Monoclinic K2CdSbH from first principles

The starting structure is a calculated one from the Alexandria database (agm005001425).

We optimised the atoms and lattice with plane-wave HSE06 in VASP, keeping the symmetry. We then ran rMS-RPBEl (VASP) on the result. For comparison we relaxed it with r2SCAN (VASP) and PBEsol (VASP).

Computing times, on virtual CPUs of a shared Intel Xeon server
Method | k-points | One run
HSE06 (VASP) | 2×3×2 | 6 min on 4 CPUs
PBEsol (VASP) | 4×6×4 | 4.1 min on 1 CPU
r2SCAN (VASP) | 4×6×4 | 4.1 min on 2 CPUs
rMS-RPBEl (VASP) | 4×6×4 | 9 min on 1 CPU
One run is the wall time to compute the 10-atom cell from scratch, at fixed geometry with those k-points, plus any analysis of its bands, orbitals and charges, which differs between methods. Semilocal runs correct the energies, forces and stresses of HSE06 (VASP) for a coarse k-mesh, and a single run's time leaves them out.

Spin-orbit coupling is left out of the properties listed below, though the crystal holds Sb. rMS-RPBEl is a regularised meta-GGA “made simple”, meant for molecules on metals. rMS-RPBEl typically makes a semiconductor's gap 0.8 eV too narrow. The HSE06 k-mesh is coarse, which can put its gap about 0.05 eV off.

The crystal is monoclinic (P21/m). Its primitive cell in extended XYZ format, in Å:
10
Lattice="7.5186 0 0.0165 0 4.8217 0 -2.5706 0 8.0927" pbc="T T T"
H 4.11 3.616 6.683
H 0.838 1.205 1.426
K -0.038 3.616 3.034
K 4.986 1.205 5.075
K -0.523 3.616 7.714
K 5.471 1.205 0.396
Cd 2.618 3.616 5.457
Cd 2.33 1.205 2.652
Sb 3.924 3.616 2.652
Sb 1.024 1.205 5.458

Cd has 1 H at 1.93 and 3 Sb at 2.89 to 3.09 Å.

Property | Method and value
Band gap (eV) | HSE06 gives 1.52, r2SCAN gives 1.21, rMS-RPBEl gives 1.01, PBEsol gives 0.90
Formation energy (eV/atom) | HSE06 gives −0.376, r2SCAN gives −0.438, PBEsol gives −0.328
Volume per atom (Å³) | HSE06 gives 29.36, r2SCAN gives 28.99, PBEsol gives 28.11
Bulk modulus (GPa) | PBEsol gives 19
Harmonic-mean electron mass (m_e) | r2SCAN gives 0.277, rMS-RPBEl gives 0.259, PBEsol gives 0.276
Shear modulus (GPa) | PBEsol gives 11
Debye temperature from elasticity (K) | PBEsol gives 184

In HSE06 the valence edge is mainly Sb p. The machine-learned potential MACE-MPA-0+D3(BJ) has no result, as it relaxes the parent to another structure.

At 0 K, PBEsol finds no imaginary vibration at the zone centre.